Relaxed structures: HfTi2MoN4

Films of HfTi2MoN4 with (11-20) faces were cut to different thicknesses. Each has the bulk's composition, and bare surfaces. The in-plane lattice was held at the bulk's, and all atoms relaxed.

HfTi2MoN4 (P-3m1), relaxed in PBEsol:
{"group": "P-3m1", "cell": {"a": 2.937, "c": 10.91}, "sites": [["Hf", "1a", 0, 0, 0], ["Mo", "1b", 0, 0, 0.5], ["N", "2d", "1/3", "2/3", 0.1341], ["N", "2d", "1/3", "2/3", 0.6281], ["Ti", "2c", 0, 0, 0.2528]]}

The (11-20) surface of HfTi2MoN4 (P-3m1), 4.4 Å film, relaxed in r2SCAN:
24
Lattice="10.8396 0 0 0 5.1598 0 0 0 15.9384" pbc="T T F"
Hf 0 2.58 6.371
N 4.037 1.042 6.631
N 9.421 1.018 6.567
Ti 2.709 2.575 6.575
Ti 8.13 2.585 6.575
N 1.418 4.141 6.567
N 6.802 4.118 6.631
Mo 5.42 2.58 6.776
Hf 0 0 7.969
Ti 2.729 0.011 7.969
Mo 5.42 0 7.969
N 1.333 1.719 7.969
N 6.946 1.691 7.969
N 9.507 3.441 7.969
N 3.893 3.468 7.969
Ti 8.11 5.148 7.969
Mo 5.42 2.58 9.162
N 4.037 1.042 9.307
N 6.802 4.118 9.307
N 9.421 1.018 9.371
Ti 2.709 2.575 9.364
Ti 8.13 2.585 9.364
N 1.418 4.141 9.371
Hf 0 2.58 9.567

The (11-20) surface of HfTi2MoN4 (P-3m1), 4.4 Å film, relaxed in PBEsol:
24
Lattice="10.9098 0 0 0 5.0866 0 0 0 15.9384" pbc="T T F"
Hf 0 2.543 6.39
N 4.078 1.026 6.634
N 9.468 1.003 6.586
Ti 2.712 2.513 6.621
Ti 8.198 2.574 6.621
N 1.442 4.083 6.586
N 6.832 4.06 6.634
Mo 5.455 2.543 6.768
Hf 0 0 7.969
Mo 5.455 0 7.969
Ti 8.178 0.023 7.969
N 1.338 1.698 7.969
N 6.918 1.675 7.969
N 3.992 3.411 7.969
N 9.572 3.389 7.969
Ti 2.732 5.063 7.969
Mo 5.455 2.543 9.171
N 4.078 1.026 9.304
Ti 2.712 2.513 9.317
Ti 8.198 2.574 9.317
N 6.832 4.06 9.304
N 9.468 1.003 9.352
N 1.442 4.083 9.352
Hf 0 2.543 9.548

The (11-20) surface of HfTi2MoN4 (P-3m1), 5.9 Å film, relaxed in r2SCAN (doubtful: the cells may differ in a second way, such as a distortion that only some of them made, so their differences needn't come from the stated change):
32
Lattice="10.8396 0 0 0 5.1598 0 0 0 17.4076" pbc="T T F"
Hf 0 2.58 6.332
N 9.457 0.945 6.497
N 1.383 4.215 6.497
N 4.03 1.159 6.701
Ti 8.152 2.457 6.678
Ti 2.688 2.703 6.678
N 6.809 4.001 6.701
Mo 5.42 2.58 7.221
Mo 5.42 0 7.71
Ti 2.667 0.123 7.721
Ti 8.172 5.037 7.721
Hf 0 0 7.828
N 7.067 1.495 7.88
N 1.304 1.769 7.851
N 9.536 3.391 7.851
N 3.773 3.664 7.88
N 3.773 1.085 9.528
N 7.067 4.075 9.528
N 9.536 0.811 9.557
Hf 0 2.58 9.579
N 1.304 4.349 9.557
Ti 8.172 2.457 9.687
Mo 5.42 2.58 9.698
Ti 2.667 2.703 9.687
Mo 5.42 0 10.187
Ti 2.688 0.123 10.729
N 6.809 1.421 10.707
N 4.03 3.739 10.707
Ti 8.152 5.037 10.729
N 1.383 1.635 10.911
N 9.457 3.525 10.911
Hf 0 0 11.075

The (11-20) surface of HfTi2MoN4 (P-3m1), 5.9 Å film, relaxed in PBEsol (doubtful: the cells may differ in a second way, such as a distortion that only some of them made, so their differences needn't come from the stated change):
32
Lattice="10.9098 0 0 0 5.0866 0 0 0 17.4076" pbc="T T F"
Hf 0 2.543 6.375
N 9.494 0.965 6.548
N 1.415 4.121 6.548
N 4.065 1.087 6.68
Ti 8.19 2.478 6.715
Ti 2.72 2.609 6.715
N 6.845 4 6.68
Mo 5.455 2.543 7.066
Hf 0 0 7.844
Mo 5.455 0 7.837
Ti 2.715 0.073 7.758
Ti 8.194 5.014 7.758
N 1.348 1.725 7.881
N 9.562 3.362 7.881
N 7.005 1.562 7.966
N 3.905 3.524 7.966
N 3.905 0.981 9.442
N 7.005 4.105 9.442
N 9.562 0.819 9.527
N 1.348 4.268 9.527
Hf 0 2.543 9.563
Mo 5.455 2.543 9.57
Ti 8.194 2.47 9.65
Ti 2.715 2.616 9.65
Mo 5.455 0 10.342
Ti 2.72 0.065 10.693
N 6.845 1.457 10.728
N 4.065 3.63 10.728
Ti 8.19 5.021 10.693
N 1.415 1.578 10.86
N 9.494 3.509 10.86
Hf 0 0 11.032

The (11-20) surface of HfTi2MoN4 (P-3m1), 7.3 Å film, relaxed in r2SCAN:
40
Lattice="10.8396 0 0 0 5.1598 0 0 0 18.8768" pbc="T T F"
Hf 0 2.58 6.185
N 9.416 1.012 6.507
N 1.423 4.148 6.507
Ti 2.677 2.572 6.645
Ti 8.163 2.588 6.645
N 4.06 1.052 6.692
N 6.78 4.107 6.692
Mo 5.42 2.58 6.902
Hf 0 0 7.762
Ti 2.742 0.026 7.782
Ti 8.097 5.134 7.782
N 1.337 1.719 7.861
N 9.503 3.441 7.861
N 6.897 1.662 8.001
N 3.943 3.498 8.001
Mo 5.42 0 8.076
N 9.494 0.846 9.438
N 3.901 0.905 9.438
Hf 0 2.58 9.438
Ti 2.687 2.586 9.438
Mo 5.42 2.58 9.438
Ti 8.153 2.574 9.438
N 1.346 4.314 9.438
N 6.938 4.255 9.438
Mo 5.42 0 10.8
N 6.897 1.662 10.876
N 3.943 3.498 10.876
N 1.337 1.719 11.016
N 9.503 3.441 11.016
Hf 0 0 11.115
Ti 2.742 0.026 11.095
Ti 8.097 5.134 11.095
Mo 5.42 2.58 11.975
N 4.06 1.052 12.185
Ti 2.677 2.572 12.232
Ti 8.163 2.588 12.232
N 6.78 4.107 12.185
N 9.416 1.012 12.37
N 1.423 4.148 12.37
Hf 0 2.58 12.692

The (11-20) surface of HfTi2MoN4 (P-3m1), 7.3 Å film, relaxed in PBEsol:
40
Lattice="10.9098 0 0 0 5.0866 0 0 0 18.8768" pbc="T T F"
Hf 0 2.543 6.262
N 9.464 1 6.541
N 1.445 4.087 6.541
N 4.084 1.031 6.708
Ti 2.707 2.531 6.684
Ti 8.203 2.556 6.684
N 6.826 4.055 6.708
Mo 5.455 2.543 6.901
Hf 0 0 7.784
Ti 2.747 0.015 7.834
Ti 8.163 5.072 7.834
N 1.36 1.699 7.881
N 9.55 3.388 7.881
Mo 5.455 0 8.034
N 6.912 1.653 8.02
N 3.998 3.434 8.02
N 9.524 0.826 9.438
N 3.972 0.884 9.438
Hf 0 2.543 9.438
Ti 2.704 2.548 9.438
Mo 5.455 2.543 9.438
Ti 8.206 2.539 9.438
N 6.938 4.202 9.438
N 1.385 4.26 9.438
Mo 5.455 0 10.843
N 6.912 1.653 10.857
N 3.998 3.434 10.857
Ti 2.747 0.015 11.043
N 1.36 1.699 10.996
N 9.55 3.388 10.996
Ti 8.163 5.072 11.043
Hf 0 0 11.092
Mo 5.455 2.543 11.976
N 4.084 1.031 12.169
Ti 2.707 2.531 12.193
Ti 8.203 2.556 12.193
N 6.826 4.055 12.169
N 9.464 1 12.336
N 1.445 4.087 12.336
Hf 0 2.543 12.615
